Relaxed structures: InAlO3

In InAlO3, a fraction x of the In atoms was replaced by Sc. Every composition used one cell of 10 atoms with 2 of these sites, and the atoms and the lattice relaxed.

ScInAl2O6 (Cm), relaxed in PBEsol (Quantum ESPRESSO):
{"group": "Cm", "cell": {"a": 12.625, "b": 3.148, "c": 5.93, "beta": 104.11}, "sites": [["Al", "2a", 0.343, 0, 0.6943], ["Al", "2a", 0.4052, 0.5, 0.2027], ["In", "2a", 0.1602, 0.5, 0.3187], ["O", "2a", 0.1668, 0, 0.095], ["O", "2a", 0.1882, 0, 0.582], ["O", "2a", 0.3381, 0.5, 0.4436], ["O", "2a", 0.3448, 0.5, 0.8931], ["O", "2a", 0.4814, 0, 0.2496], ["O", "2a", 0.4914, 0, 0.7399], ["Sc", "2a", 0.0809, 0, 0.781]]}
